Relaxed structures: RbNaLi2O2

Films of RbNaLi2O2 with (100) faces were cut to different thicknesses. Each has the bulk's composition, and bare surfaces. Indices refer to the conventional cell of the ordered crystal (Pmn21). The in-plane lattice was held at the bulk's, and all atoms relaxed.

The (100) surface of RbNaLi2O2 (Pmn21), 3.4 Å film, relaxed in PBEsol (Quantum ESPRESSO):
12
Lattice="6.1041 0 0 0 8.9764 0 0 0 14.7193" pbc="T T F"
Rb 5.681 7.549 6.168
Li 3.04 0.472 6.31
Li 5.723 4.037 6.601
Na 2.542 5.846 7.104
O 1.974 8.213 7.087
O 4.471 0.813 7.329
O 4.685 5.301 7.39
Na 0.51 1.357 7.615
O 1.078 3.725 7.633
Li 3.433 8.525 8.119
Li 0.012 4.96 8.41
Rb 3.475 3.06 8.551

The (100) surface of RbNaLi2O2 (Pmn21), 5.2 Å film, relaxed in PBEsol (Quantum ESPRESSO):
18
Lattice="6.1041 0 0 0 8.9764 0 0 0 16.4386" pbc="T T F"
Rb 5.782 7.756 5.314
Na 2.875 5.871 6.225
O 4.979 5.612 6.58
O 1.859 7.852 6.605
Li 0.422 4.976 7.003
Li 3.377 8.613 7.013
Na 0.703 0.131 8.219
Rb 3.984 3.547 8.219
O 1.743 4.967 8.219
Li 4.879 6.641 8.219
Li 1.713 6.886 8.219
O 4.674 8.673 8.219
Li 0.422 4.976 9.436
Li 3.377 8.613 9.426
O 1.859 7.852 9.834
O 4.979 5.612 9.858
Na 2.875 5.871 10.214
Rb 5.782 7.756 11.124

The (100) surface of RbNaLi2O2 (Pmn21), 6.9 Å film, relaxed in PBEsol (Quantum ESPRESSO):
24
Lattice="6.1041 0 0 0 8.9764 0 0 0 18.1579" pbc="T T F"
Rb 5.556 7.571 5.833
Li 0.048 4.395 6.617
Li 3.208 0.151 6.675
O 4.609 5.246 6.682
Na 2.505 6.037 6.89
O 1.762 8.186 6.904
Rb 3.424 3.089 7.781
O 1.122 4.523 8.039
O 4.327 0.365 8.052
Na 0.457 0.588 8.184
Li 5.374 5.349 8.373
Li 2.661 8.358 8.563
Li 0.391 3.87 9.595
Li 3.782 0.861 9.785
Na 2.595 5.076 9.974
O 1.93 0.035 10.119
O 4.83 4.853 10.106
Rb 5.732 7.577 10.377
Na 0.548 1.549 11.268
O 1.29 3.697 11.254
O 4.547 0.758 11.476
Li 5.948 4.639 11.483
Li 3.004 8.884 11.54
Rb 3.6 3.083 12.325
